Relaxed structures: TaNbN2

In TaNbN2, one Ta atom in 8 (site 2 of 2) was replaced by Mo, Hf or W. All runs used one cell of 32 atoms, in which the atoms and the lattice relaxed.

Mo substituting for Ta (site 2 of 2) in TaNbN2 (Cm), 1 in 8, relaxed in PBEsol:
32
Lattice="5.3006 -4.324 0.0454 3.6857 1.4411 5.5805 -1.6158 -5.7667 5.5364" pbc="T T T"
Nb -0.398 -1.439 1.382
N 2.846 -2.884 2.349
N 0.006 -2.886 3.018
N 5.292 -4.323 3.057
Ta 1.647 -4.324 3.487
Ta 1.647 -1.433 3.486
Ta 4.095 -5.765 4.201
Ta 4.11 -2.885 4.198
Ta 4.082 -0.005 4.198
N 2.045 -5.765 5.086
N 7.349 -4.321 5.125
N 2.047 -2.885 5.085
N 4.482 -7.215 5.802
N -0.821 -5.764 5.76
N 4.486 -4.319 5.8
N 4.485 -1.441 5.798
Nb 0.834 -7.208 6.25
Nb 6.137 -5.768 6.296
Nb 0.839 -4.326 6.258
Nb 6.147 -2.881 6.292
Nb 3.299 -8.65 6.975
Nb 3.286 -5.767 6.964
Nb 3.287 -2.886 6.965
N 6.527 -7.21 7.936
N 1.224 -5.76 7.891
N 6.525 -4.325 7.93
N 3.673 -7.205 8.595
N 3.689 -4.328 8.596
Mo 5.344 -8.648 9.073
Ta 5.328 -5.777 9.068
Ta 7.768 -7.205 9.778
N 5.736 -7.212 10.662

Hf substituting for Ta (site 2 of 2) in TaNbN2 (Cm), 1 in 8, relaxed in PBEsol:
32
Lattice="5.3277 -4.3345 0.0502 3.7091 1.4441 5.5968 -1.6171 -5.7781 5.5465" pbc="T T T"
N 2.86 -2.891 2.359
N 0.011 -2.886 3.023
N 5.323 -4.356 3.07
Ta 1.656 -4.334 3.494
Hf 6.979 -2.89 3.541
Ta 1.656 -1.45 3.494
Ta 4.116 -5.779 4.213
Ta -1.205 -4.332 4.166
Ta 4.104 -2.891 4.215
Ta 4.121 -0.003 4.215
N 2.067 -5.777 5.098
N 2.065 -2.891 5.097
N 7.398 -4.358 5.174
N 4.514 -7.22 5.821
N -0.814 -5.777 5.769
N 4.51 -4.332 5.82
N 4.511 -1.452 5.819
Nb 0.853 -7.223 6.267
Nb 6.181 -5.778 6.318
Nb 0.846 -4.334 6.258
Nb 6.167 -2.89 6.321
Nb 3.298 -8.668 6.972
Nb 3.305 -5.78 6.982
Nb 3.306 -2.889 6.981
Nb 3.304 -0.002 6.98
N 6.592 -7.2 7.936
N 1.262 -5.801 7.885
N 6.572 -4.334 7.956
N 3.709 -7.206 8.616
N 3.721 -4.332 8.621
Ta 5.368 -5.773 9.091
N 5.779 -7.199 10.719

W substituting for Ta (site 2 of 2) in TaNbN2 (Cm), 1 in 8, relaxed in PBEsol:
32
Lattice="5.3 -4.3247 0.0447 3.6846 1.4415 5.5828 -1.6163 -5.7675 5.5392" pbc="T T T"
Nb -0.398 -1.44 1.382
N 2.847 -2.884 2.349
N 0.004 -2.886 3.018
N 5.306 -4.316 3.061
Ta 1.648 -4.325 3.489
Ta 1.648 -1.439 3.487
Ta 4.086 -8.65 4.2
Ta 4.096 -5.766 4.204
Ta 4.107 -2.885 4.203
Ta 4.087 -0.003 4.202
N 2.044 -5.766 5.088
N 7.343 -4.312 5.115
N 2.045 -2.884 5.088
N 4.479 -7.214 5.802
N -0.821 -5.767 5.761
N 4.482 -4.322 5.805
N 4.481 -1.439 5.803
Nb 0.833 -7.209 6.253
Nb 6.134 -5.768 6.298
Nb 0.836 -4.326 6.257
Nb 6.141 -2.882 6.298
Nb 3.297 -8.652 6.973
Nb 3.286 -5.768 6.967
Nb 3.284 -2.886 6.969
N 6.514 -7.221 7.946
N 1.216 -5.753 7.902
N 6.527 -4.324 7.933
N 3.687 -7.215 8.602
N 3.688 -4.328 8.599
W 5.337 -8.65 9.074
Ta 5.329 -5.771 9.072
N 5.728 -7.222 10.655
